Relaxed structures: Ti2Ag

A uniaxial stress strained Ti2Ag along [001]. Positive strain is tensile. The atoms and the rest of the lattice relaxed, so that the only stress is the imposed one.

Ti2Ag (I4/mmm), relaxed in r2SCAN (our DFT code):
{"group": "I4/mmm", "cell": {"a": 2.942, "c": 11.842}, "sites": [["Ag", "2a", 0, 0, 0], ["Ti", "4e", 0, 0, 0.3286]]}

Ti2Ag (I4/mmm), relaxed in PBEsol (GPAW):
{"group": "I4/mmm", "cell": {"a": 2.901, "c": 11.816}, "sites": [["Ag", "2a", 0, 0, 0], ["Ti", "4e", 0, 0, 0.3288]]}

Ti2Ag (I4/mmm), relaxed in r2SCAN+D3(BJ) (our DFT code):
{"group": "I4/mmm", "cell": {"a": 2.919, "c": 11.765}, "sites": [["Ag", "2a", 0, 0, 0], ["Ti", "4e", 0, 0, 0.3288]]}

Ti2Ag (I4/mmm), relaxed in mBEEF (VASP):
{"group": "I4/mmm", "cell": {"a": 2.949, "c": 11.676}, "sites": [["Ag", "2a", 0, 0, 0], ["Ti", "4e", 0, 0, 0.3289]]}

Ti2Ag (I4/mmm), relaxed in HSE06 (our DFT code):
{"group": "I4/mmm", "cell": {"a": 2.939, "c": 11.888}, "sites": [["Ag", "2a", 0, 0, 0], ["Ti", "4e", 0, 0, 0.3271]]}

Ti2Ag (I4/mmm), -0.75% uniaxial strain along [001], relaxed in r2SCAN (our DFT code):
{"group": "I4/mmm", "cell": {"a": 2.951, "c": 11.755}, "sites": [["Ag", "2a", 0, 0, 0], ["Ti", "4e", 0, 0, 0.3288]]}

Ti2Ag (I4/mmm), -0.75% uniaxial strain along [001], relaxed in PBEsol (GPAW):
{"group": "I4/mmm", "cell": {"a": 2.912, "c": 11.723}, "sites": [["Ag", "2a", 0, 0, 0], ["Ti", "4e", 0, 0, 0.3289]]}

Ti2Ag (I4/mmm), -0.75% uniaxial strain along [001], relaxed in r2SCAN+D3(BJ) (our DFT code):
{"group": "I4/mmm", "cell": {"a": 2.928, "c": 11.677}, "sites": [["Ag", "2a", 0, 0, 0], ["Ti", "4e", 0, 0, 0.329]]}

Ti2Ag (I4/mmm), -0.75% uniaxial strain along [001], relaxed in mBEEF (VASP):
{"group": "I4/mmm", "cell": {"a": 2.958, "c": 11.593}, "sites": [["Ag", "2a", 0, 0, 0], ["Ti", "4e", 0, 0, 0.329]]}

Ti2Ag (I4/mmm), -0.75% uniaxial strain along [001], relaxed in HSE06 (our DFT code):
{"group": "I4/mmm", "cell": {"a": 2.949, "c": 11.8}, "sites": [["Ag", "2a", 0, 0, 0], ["Ti", "4e", 0, 0, 0.3273]]}

Ti2Ag (I4/mmm), -1.5% uniaxial strain along [001], relaxed in r2SCAN (our DFT code):
{"group": "I4/mmm", "cell": {"a": 2.961, "c": 11.666}, "sites": [["Ag", "2a", 0, 0, 0], ["Ti", "4e", 0, 0, 0.3289]]}

Ti2Ag (I4/mmm), -1.5% uniaxial strain along [001], relaxed in PBEsol (GPAW):
{"group": "I4/mmm", "cell": {"a": 2.923, "c": 11.634}, "sites": [["Ag", "2a", 0, 0, 0], ["Ti", "4e", 0, 0, 0.3291]]}

Ti2Ag (I4/mmm), -1.5% uniaxial strain along [001], relaxed in r2SCAN+D3(BJ) (our DFT code):
{"group": "I4/mmm", "cell": {"a": 2.938, "c": 11.589}, "sites": [["Ag", "2a", 0, 0, 0], ["Ti", "4e", 0, 0, 0.3291]]}

Ti2Ag (I4/mmm), -1.5% uniaxial strain along [001], relaxed in mBEEF (VASP):
{"group": "I4/mmm", "cell": {"a": 2.968, "c": 11.505}, "sites": [["Ag", "2a", 0, 0, 0], ["Ti", "4e", 0, 0, 0.3291]]}

Ti2Ag (I4/mmm), -1.5% uniaxial strain along [001], relaxed in HSE06 (our DFT code):
{"group": "I4/mmm", "cell": {"a": 2.958, "c": 11.71}, "sites": [["Ag", "2a", 0, 0, 0], ["Ti", "4e", 0, 0, 0.3276]]}

Ti2Ag (I4/mmm), -2.25% uniaxial strain along [001], relaxed in r2SCAN (our DFT code):
{"group": "I4/mmm", "cell": {"a": 2.97, "c": 11.577}, "sites": [["Ag", "2a", 0, 0, 0], ["Ti", "4e", 0, 0, 0.3291]]}

Ti2Ag (I4/mmm), -2.25% uniaxial strain along [001], relaxed in PBEsol (GPAW):
{"group": "I4/mmm", "cell": {"a": 2.933, "c": 11.546}, "sites": [["Ag", "2a", 0, 0, 0], ["Ti", "4e", 0, 0, 0.3292]]}

Ti2Ag (I4/mmm), -2.25% uniaxial strain along [001], relaxed in r2SCAN+D3(BJ) (our DFT code):
{"group": "I4/mmm", "cell": {"a": 2.948, "c": 11.5}, "sites": [["Ag", "2a", 0, 0, 0], ["Ti", "4e", 0, 0, 0.3293]]}

Ti2Ag (I4/mmm), -2.25% uniaxial strain along [001], relaxed in mBEEF (VASP):
{"group": "I4/mmm", "cell": {"a": 2.978, "c": 11.418}, "sites": [["Ag", "2a", 0, 0, 0], ["Ti", "4e", 0, 0, 0.3293]]}

Ti2Ag (I4/mmm), -2.25% uniaxial strain along [001], relaxed in HSE06 (our DFT code):
{"group": "I4/mmm", "cell": {"a": 2.968, "c": 11.621}, "sites": [["Ag", "2a", 0, 0, 0], ["Ti", "4e", 0, 0, 0.3278]]}

Ti2Ag (I4/mmm), -2.25% uniaxial strain along [001], other dimensions held, relaxed in r2SCAN (our DFT code):
{"group": "I4/mmm", "cell": {"a": 2.942, "c": 11.577}, "sites": [["Ag", "2a", 0, 0, 0], ["Ti", "4e", 0, 0, 0.3291]]}

Ti2Ag (I4/mmm), -2.25% uniaxial strain along [001], other dimensions held, relaxed in PBEsol (GPAW):
{"group": "I4/mmm", "cell": {"a": 2.902, "c": 11.546}, "sites": [["Ag", "2a", 0, 0, 0], ["Ti", "4e", 0, 0, 0.3293]]}

Ti2Ag (I4/mmm), -2.25% uniaxial strain along [001], other dimensions held, relaxed in r2SCAN+D3(BJ) (our DFT code):
{"group": "I4/mmm", "cell": {"a": 2.919, "c": 11.5}, "sites": [["Ag", "2a", 0, 0, 0], ["Ti", "4e", 0, 0, 0.3293]]}

Ti2Ag (I4/mmm), -2.25% uniaxial strain along [001], other dimensions held, relaxed in mBEEF (VASP):
{"group": "I4/mmm", "cell": {"a": 2.948, "c": 11.418}, "sites": [["Ag", "2a", 0, 0, 0], ["Ti", "4e", 0, 0, 0.3293]]}

Ti2Ag (I4/mmm), -2.25% uniaxial strain along [001], other dimensions held, relaxed in HSE06 (our DFT code):
{"group": "I4/mmm", "cell": {"a": 2.939, "c": 11.621}, "sites": [["Ag", "2a", 0, 0, 0], ["Ti", "4e", 0, 0, 0.3279]]}
